Relaxed structures from a DFT study of interstitial C in WS2 (P63/mmc)

They can include metastable forms and reference structures, such as a clean host or a free molecule. Learned potentials proposed many of the starting structures, and made any amorphous part.

A periodic cell (CS36W18, charge +2), relaxed in HSE06:
55
Lattice="9.5115 0 0 4.7557 8.2372 0 0 0 12.4942" pbc="T T T"
S 1.594 0.919 1.561
S 4.763 0.918 1.562
S 7.932 0.914 1.562
S 3.183 3.664 1.56
S 6.348 3.667 1.555
S 9.523 3.668 1.563
S 4.766 6.41 1.56
S 7.935 6.416 1.56
S 11.109 6.411 1.558
W 3.173 1.831 3.109
W 6.339 1.835 3.104
W 9.515 1.828 3.104
W 4.762 4.576 3.108
W 7.924 4.581 3.101
W 11.11 4.58 3.105
W 6.343 7.322 3.109
W 9.517 7.319 3.109
W 12.689 7.312 3.109
S 7.925 0.911 4.638
S 9.52 3.681 4.636
S 1.591 0.921 4.657
S 4.763 0.919 4.654
S 3.184 3.666 4.657
S 6.351 3.669 4.654
S 4.769 6.406 4.66
S 7.934 6.412 4.655
S 11.107 6.408 4.658
S 8.984 2.108 7.1
S 6.208 1.851 7.84
S 11.111 4.542 7.826
S 4.739 4.567 7.834
S 7.846 4.651 7.835
S 12.706 7.3 7.82
S 3.158 1.792 7.906
S 6.359 7.33 7.887
S 9.497 7.319 7.854
C 9.842 1.621 8.357
W 7.957 0.978 9.284
W 9.477 3.607 9.306
W 4.76 0.904 9.436
W 3.186 3.653 9.403
W 6.318 3.671 9.391
W 4.768 6.386 9.393
W 7.932 6.407 9.424
W 11.113 6.393 9.362
W 1.664 0.856 9.54
S 6.397 1.826 10.919
S 7.946 4.527 10.924
S 11.051 4.542 10.883
S 12.685 7.36 10.87
S 9.47 1.836 10.989
S 3.231 1.861 11.017
S 4.75 4.572 10.959
S 6.333 7.227 11.02
S 9.554 7.278 10.957

A periodic cell (CS36W18, net moment 2 μB), relaxed in HSE06:
55
Lattice="9.5115 0 0 4.7557 8.2372 0 0 0 12.4942" pbc="T T T"
S 1.531 0.918 0.544
S 4.665 0.933 1.702
S 7.894 0.934 1.702
S 3.098 3.647 1.703
S 9.459 3.646 1.701
S 6.279 3.675 1.682
S 4.713 6.444 1.701
S 7.844 6.442 1.701
S 11.034 6.42 1.686
C 1.524 0.936 2.169
W 6.274 1.842 3.235
W 4.691 4.585 3.234
W 7.859 4.585 3.234
W 11.029 4.585 3.237
W 9.443 7.33 3.237
W 12.616 7.331 3.236
W 3.09 1.831 3.289
W 9.459 1.831 3.29
W 6.274 7.348 3.291
S 4.709 0.923 4.794
S 7.849 0.922 4.795
S 3.112 3.69 4.794
S 6.279 3.674 4.775
S 9.446 3.689 4.795
S 4.682 6.41 4.795
S 7.875 6.409 4.795
S 11.034 6.419 4.779
S 1.524 0.929 4.873
S 3.165 1.848 7.78
S 9.5 1.848 7.778
S 6.331 1.852 7.779
S 4.75 4.591 7.78
S 7.914 4.592 7.778
S 11.089 4.598 7.78
S 6.332 7.336 7.778
S 9.508 7.336 7.78
S 12.666 7.335 7.779
W 1.582 0.936 9.324
W 4.759 0.932 9.322
W 7.915 0.932 9.32
W 3.167 3.689 9.323
W 6.338 3.683 9.332
W 9.505 3.69 9.32
W 4.745 6.424 9.321
W 7.928 6.422 9.32
W 11.092 6.426 9.334
S 9.478 1.862 10.846
S 6.333 7.312 10.845
S 6.333 1.844 10.877
S 3.183 1.858 10.852
S 4.745 4.594 10.877
S 7.921 4.595 10.877
S 11.087 4.591 10.879
S 9.502 7.338 10.879
S 12.673 7.338 10.879

A periodic cell (CS36W18, charge +1, net moment 1 μB), relaxed in DD-RSH-CAM:
55
Lattice="9.5115 0 0 4.7557 8.2372 0 0 0 12.4942" pbc="T T T"
S 1.491 0.321 0.764
S 7.93 6.384 1.647
S 4.669 0.966 1.686
S 7.901 0.967 1.685
S 3.09 3.659 1.697
S 6.283 3.684 1.666
S 9.467 3.659 1.69
S 4.634 6.398 1.656
S 11.04 6.427 1.666
C 1.508 1.158 2.164
W 6.278 7.399 3.119
W 6.279 1.856 3.229
W 4.688 4.589 3.219
W 7.872 4.593 3.222
W 11.024 4.603 3.24
W 9.454 7.352 3.205
W 12.61 7.36 3.208
W 3.101 1.876 3.291
W 9.446 1.885 3.303
S 4.727 6.464 4.713
S 7.84 6.462 4.715
S 1.525 0.922 4.832
S 4.716 0.931 4.785
S 7.847 0.927 4.795
S 3.115 3.723 4.805
S 6.281 3.701 4.769
S 9.442 3.73 4.812
S 11.034 6.449 4.765
S 3.162 1.846 7.799
S 6.33 1.847 7.805
S 9.502 1.843 7.801
S 4.741 4.576 7.79
S 7.921 4.577 7.786
S 11.089 4.594 7.8
S 6.331 7.33 7.778
S 9.514 7.347 7.789
S 12.662 7.345 7.792
W 1.585 0.928 9.338
W 7.922 0.938 9.348
W 3.161 3.68 9.349
W 6.34 3.683 9.346
W 9.508 3.68 9.343
W 4.74 6.414 9.319
W 7.936 6.414 9.315
W 11.093 6.431 9.346
W 4.749 0.933 9.351
S 6.341 7.284 10.82
S 3.156 1.839 10.895
S 6.331 1.849 10.898
S 9.503 1.85 10.894
S 4.743 4.595 10.889
S 7.924 4.594 10.889
S 11.083 4.596 10.898
S 9.496 7.333 10.891
S 12.676 7.335 10.891

A periodic cell (CS36W18), relaxed in DD-RSH-CAM:
55
Lattice="9.5115 0 0 4.7557 8.2372 0 0 0 12.4942" pbc="T T T"
S 1.52 0.33 0.755
S 4.659 0.97 1.688
S 7.907 0.965 1.686
S 3.09 3.655 1.696
S 6.279 3.686 1.672
S 9.469 3.66 1.691
S 4.636 6.379 1.654
S 7.921 6.39 1.65
S 11.034 6.43 1.663
C 1.519 1.175 2.165
W 6.271 7.404 3.114
W 6.281 1.854 3.228
W 4.678 4.592 3.226
W 7.875 4.594 3.22
W 11.029 4.606 3.238
W 9.45 7.356 3.205
W 12.609 7.351 3.204
W 3.1 1.875 3.304
W 9.45 1.883 3.3
S 4.724 6.463 4.714
S 7.834 6.464 4.71
S 1.521 0.918 4.835
S 4.721 0.926 4.79
S 7.849 0.92 4.79
S 3.11 3.726 4.81
S 6.284 3.698 4.766
S 9.444 3.734 4.81
S 11.033 6.45 4.763
S 3.161 1.845 7.797
S 6.333 1.846 7.803
S 9.502 1.843 7.798
S 4.742 4.578 7.786
S 7.92 4.577 7.786
S 11.087 4.596 7.799
S 6.332 7.33 7.778
S 9.511 7.346 7.79
S 12.661 7.345 7.79
W 1.583 0.927 9.339
W 4.751 0.936 9.349
W 3.164 3.68 9.344
W 6.337 3.682 9.345
W 9.508 3.679 9.344
W 4.739 6.414 9.319
W 7.934 6.412 9.319
W 11.091 6.43 9.348
W 7.924 0.935 9.35
S 6.333 7.283 10.826
S 3.16 1.847 10.893
S 6.332 1.848 10.9
S 9.507 1.846 10.894
S 4.742 4.594 10.89
S 7.922 4.592 10.89
S 11.087 4.593 10.898
S 9.495 7.334 10.893
S 12.678 7.333 10.894

A periodic cell (CS36W18, charge -1, net moment 1 μB), relaxed in DD-RSH-CAM:
55
Lattice="9.5115 0 0 4.7557 8.2372 0 0 0 12.4942" pbc="T T T"
S 1.524 0.726 0.541
S 4.65 0.948 1.71
S 7.908 0.946 1.709
S 3.095 3.636 1.709
S 9.462 3.638 1.711
S 6.281 3.683 1.693
S 4.711 6.444 1.707
S 7.843 6.449 1.706
S 11.033 6.429 1.689
C 1.525 0.984 2.178
W 6.278 1.845 3.242
W 4.687 4.592 3.244
W 7.869 4.595 3.244
W 11.032 4.591 3.241
W 9.444 7.344 3.24
W 12.619 7.341 3.239
W 3.089 1.834 3.315
W 9.463 1.833 3.312
W 6.273 7.37 3.294
S 4.718 0.923 4.808
S 7.843 0.919 4.807
S 3.11 3.705 4.806
S 6.281 3.681 4.778
S 9.45 3.705 4.804
S 4.682 6.417 4.798
S 7.873 6.421 4.796
S 11.034 6.427 4.78
S 1.522 0.933 4.895
S 3.166 1.848 7.767
S 6.334 1.849 7.776
S 9.497 1.847 7.768
S 4.751 4.587 7.766
S 7.913 4.587 7.766
S 11.087 4.601 7.772
S 6.331 7.332 7.766
S 9.508 7.341 7.772
S 12.666 7.34 7.774
W 1.58 0.935 9.313
W 4.754 0.934 9.319
W 7.919 0.933 9.321
W 3.168 3.685 9.31
W 6.335 3.681 9.326
W 9.5 3.686 9.309
W 4.74 6.417 9.308
W 7.928 6.415 9.307
W 11.09 6.428 9.328
S 3.176 1.861 10.843
S 9.491 1.865 10.844
S 6.334 7.303 10.82
S 6.333 1.846 10.877
S 4.744 4.592 10.872
S 7.922 4.592 10.871
S 11.088 4.588 10.871
S 9.497 7.338 10.875
S 12.678 7.337 10.877

A periodic cell (CS36W18, charge -2), relaxed in DD-RSH-CAM:
55
Lattice="9.5115 0 0 4.7557 8.2372 0 0 0 12.4942" pbc="T T T"
S 1.589 0.908 1.484
S 4.755 0.905 1.487
S 7.924 0.907 1.484
S 3.173 3.658 1.493
S 6.339 3.657 1.495
S 9.513 3.657 1.483
S 4.755 6.398 1.496
S 7.929 6.4 1.488
S 11.092 6.401 1.489
W 3.168 1.818 3.032
W 6.335 1.814 3.033
W 9.507 1.819 3.039
W 4.751 4.564 3.044
W 7.929 4.571 3.032
W 11.087 4.568 3.033
W 6.344 7.311 3.032
W 9.505 7.31 3.042
W 12.671 7.312 3.034
S 1.607 0.896 4.567
S 4.755 0.907 4.596
S 7.911 0.898 4.571
S 6.349 3.648 4.593
S 3.164 3.651 4.595
S 9.512 3.677 4.572
S 4.754 6.407 4.592
S 7.924 6.397 4.594
S 11.095 6.4 4.596
S 9.53 1.843 6.715
S 3.114 1.822 7.929
S 6.392 1.82 7.926
S 7.965 4.541 7.931
S 11.056 4.541 7.931
S 4.757 4.583 7.906
S 9.506 7.324 7.916
S 6.325 7.382 7.931
S 12.696 7.378 7.926
C 9.511 1.836 8.396
W 1.558 0.942 9.541
W 4.758 0.93 9.462
W 7.961 0.941 9.533
W 9.513 3.634 9.54
W 3.174 3.668 9.456
W 6.349 3.665 9.458
W 4.759 6.423 9.459
W 7.918 6.409 9.465
W 11.108 6.412 9.462
S 6.317 1.845 11.024
S 3.195 1.852 11.026
S 4.756 4.581 10.996
S 7.902 4.59 11.025
S 11.123 4.591 11.024
S 6.338 7.303 11.027
S 9.509 7.324 10.992
S 12.68 7.302 11.024
S 9.508 1.834 11.131

A periodic cell (CS36W18, charge +2), relaxed in DD-RSH-CAM:
55
Lattice="9.5115 0 0 4.7557 8.2372 0 0 0 12.4942" pbc="T T T"
S 1.594 0.919 1.559
S 4.763 0.919 1.56
S 7.932 0.914 1.56
S 3.184 3.664 1.558
S 6.349 3.667 1.553
S 9.524 3.669 1.562
S 4.766 6.41 1.558
S 7.935 6.416 1.559
S 11.109 6.411 1.557
W 3.174 1.831 3.11
W 6.339 1.835 3.104
W 9.515 1.828 3.104
W 4.762 4.576 3.108
W 7.923 4.581 3.102
W 11.11 4.58 3.106
W 6.343 7.322 3.11
W 9.517 7.319 3.11
W 12.69 7.312 3.11
S 7.925 0.912 4.639
S 9.521 3.681 4.638
S 1.592 0.921 4.66
S 4.764 0.919 4.657
S 3.184 3.667 4.66
S 6.351 3.67 4.657
S 4.77 6.406 4.663
S 7.934 6.412 4.658
S 11.108 6.408 4.661
S 8.984 2.107 7.098
S 6.208 1.851 7.836
S 11.111 4.543 7.823
S 4.738 4.567 7.831
S 7.846 4.651 7.832
S 9.496 7.319 7.849
S 12.704 7.299 7.816
S 3.159 1.791 7.903
S 6.36 7.33 7.882
C 9.841 1.621 8.355
W 7.956 0.975 9.284
W 9.479 3.609 9.306
W 4.76 0.903 9.436
W 3.184 3.653 9.402
W 6.319 3.671 9.39
W 4.768 6.388 9.392
W 7.932 6.406 9.424
W 11.111 6.394 9.362
W 1.663 0.855 9.538
S 6.397 1.826 10.922
S 7.946 4.526 10.927
S 11.05 4.542 10.887
S 12.683 7.36 10.873
S 9.469 1.835 10.988
S 3.231 1.861 11.019
S 4.75 4.572 10.96
S 6.333 7.227 11.021
S 9.553 7.277 10.96

A periodic cell (CS36W18, net moment 2 μB), relaxed in DD-RSH-CAM:
55
Lattice="9.5115 0 0 4.7557 8.2372 0 0 0 12.4942" pbc="T T T"
S 1.532 0.92 0.54
S 4.664 0.934 1.701
S 7.894 0.935 1.7
S 3.098 3.646 1.702
S 9.458 3.645 1.7
S 6.279 3.675 1.679
S 4.714 6.444 1.699
S 7.843 6.442 1.699
S 11.034 6.42 1.683
C 1.525 0.938 2.167
W 6.276 1.844 3.234
W 4.693 4.586 3.234
W 7.861 4.586 3.234
W 11.03 4.585 3.236
W 9.444 7.331 3.235
W 12.619 7.333 3.235
W 3.093 1.833 3.291
W 9.458 1.833 3.292
W 6.275 7.346 3.292
S 4.71 0.922 4.795
S 7.848 0.921 4.796
S 3.112 3.69 4.795
S 6.278 3.674 4.775
S 9.446 3.69 4.795
S 4.681 6.41 4.796
S 7.876 6.409 4.795
S 11.034 6.419 4.778
S 1.523 0.928 4.874
S 3.166 1.849 7.781
S 9.499 1.849 7.779
S 6.331 1.852 7.779
S 4.751 4.59 7.78
S 7.914 4.592 7.778
S 11.089 4.598 7.779
S 6.332 7.335 7.779
S 9.508 7.336 7.779
S 12.667 7.335 7.778
W 1.58 0.935 9.323
W 4.758 0.929 9.323
W 7.911 0.93 9.32
W 3.165 3.69 9.323
W 6.336 3.681 9.335
W 9.504 3.691 9.32
W 4.741 6.422 9.322
W 7.929 6.42 9.321
W 11.091 6.426 9.336
S 3.186 1.859 10.848
S 9.476 1.863 10.842
S 6.334 7.309 10.842
S 6.333 1.844 10.88
S 4.745 4.594 10.88
S 7.921 4.594 10.881
S 11.088 4.592 10.883
S 9.503 7.337 10.883
S 12.673 7.339 10.883

A periodic cell (CS36W18, charge -1, atomic moments summing to 0.8 μB), relaxed in r2SCAN+rVV10:
55
Lattice="9.5115 0 0 4.7557 8.2372 0 0 0 12.4942" pbc="T T T"
S 1.583 0.929 1.507
S 4.75 0.925 1.507
S 7.915 0.928 1.508
S 3.164 3.684 1.515
S 6.326 3.682 1.513
S 9.505 3.682 1.509
S 4.742 6.419 1.513
S 7.925 6.424 1.507
S 11.085 6.423 1.518
W 3.169 1.849 3.061
W 6.321 1.844 3.063
W 9.497 1.845 3.066
W 4.74 4.592 3.081
W 7.91 4.598 3.062
W 11.084 4.592 3.074
W 6.332 7.324 3.06
W 9.497 7.337 3.079
W 12.666 7.333 3.071
S 1.607 0.912 4.585
S 4.749 0.934 4.637
S 7.898 0.927 4.607
S 3.161 3.672 4.642
S 6.336 3.675 4.636
S 9.492 3.696 4.608
S 4.75 6.428 4.639
S 7.915 6.419 4.636
S 11.088 6.422 4.642
S 9.705 1.788 6.776
S 3.159 1.887 7.943
S 6.399 1.883 7.944
S 4.767 4.642 7.924
S 7.97 4.607 7.946
S 11.078 4.607 7.944
S 6.345 7.415 7.941
S 9.521 7.385 7.928
S 12.706 7.429 7.945
C 9.482 1.917 8.425
W 1.578 0.999 9.541
W 4.777 0.983 9.491
W 3.186 3.725 9.486
W 6.361 3.724 9.488
W 4.771 6.477 9.487
W 7.939 6.466 9.491
W 11.116 6.469 9.489
W 7.964 0.987 9.562
W 9.534 3.704 9.559
S 4.769 4.641 11.039
S 9.523 7.384 11.037
S 3.197 1.899 11.057
S 6.332 1.905 11.065
S 11.134 4.65 11.066
S 7.918 4.651 11.063
S 6.354 7.375 11.055
S 12.693 7.358 11.066
S 9.527 1.893 11.154
